Ba2TaVN6 (Amm2)

This crystal was modelled from BaVN3 (Cmcm) by replacing 50% of the V by Ta in an ordered pattern.

Our DFT code relaxed the cell in r2SCAN, with our DFT code's soft PAW datasets, plane waves to 500 eV, Gaussian smearing of 0.1 eV. A copy was also relaxed with the hybrid HSE06 (our DFT code), PBEsol (our DFT code) and the machine-learned potential PET-OMat-S.

Computing times, on virtual CPUs of a shared AMD EPYC server
Method | k-points | One run
r2SCAN (our DFT code) | 9×9×6 | 2.6 min on 1 CPU
r2SCAN (VASP) | 9×9×6 | not given
PBEsol (our DFT code) | 9×9×6 | 1.9 min on 1 CPU
LAK (VASP) | 9×9×6 | not given
HSE06 (our DFT code) | 9×9×6 | 89 s on 8 CPUs
HSE12s (our DFT code) | 9×9×6 | 79 s on 8 CPUs
PET-OMat-S | n/a | under 1 s on 1 CPU
PBEsol+DMFT (w2dynamics) | 8×6×8 | not given
One run is the wall time to compute the 10-atom cell from scratch, at fixed geometry with those k-points, plus any analysis of its bands, orbitals and charges, which differs between methods. DMFT's k-points and times are for primitive cells, which can have fewer atoms, and one run covers its bands and all the iterations of its loop.

A machine-learned potential finds that this structure, once disturbed, distorts and gains at least 12 meV per atom.

The crystal is orthorhombic (Amm2). Its primitive cell in POSCAR format:
Ba2TaVN6
1.0
2.1542 -6.5747 0
2.1542 6.5747 0
0 0 5.8946
N Ta V Ba
6 1 1 2
Direct
0.0054 0.9946 0.4927
0.0054 0.9946 0.0073
0.4799 0.8368 0.75
0.5158 0.1736 0.25
0.8264 0.4842 0.25
0.1632 0.5201 0.75
0.9147 0.0853 0.75
0.0905 0.9095 0.25
0.6408 0.3592 0.75
0.358 0.642 0.25

Property | r2SCAN | HSE06 | PBEsol | PET-OMat-S
Band gap (eV) | 0.15 | 0.71 | 0.00 | n/a
Formation energy (eV/atom) | −0.955 | −0.806 | −0.887 | −0.864
Volume per atom (Å³) | 16.70 | 16.58 | 16.31 | 17.06
Harmonic-mean electron mass (m_e) | n/a | 0.726 | n/a | n/a
Harmonic-mean hole mass (m_e) | n/a | 0.60 | n/a | n/a

The r2SCAN gap is so narrow that the bands may be crossed or inverted. Dynamical mean-field theory (PBEsol+DMFT in w2dynamics; U = 5.8 eV and J = 0.64 eV on V d; a static U of 6 eV on N p) describes the paramagnet at 600 K. Such results depend on U and J, and a gap is typically 0.6 eV off. The paramagnet is an insulator, whose states are 12% V d just below the gap and 61% just above. It has a gap of about 0.5 eV and no large unscreened d moment.

At 0 K, r2SCAN finds it unstable, with imaginary vibration at the zone centre (down to 405i cm⁻¹).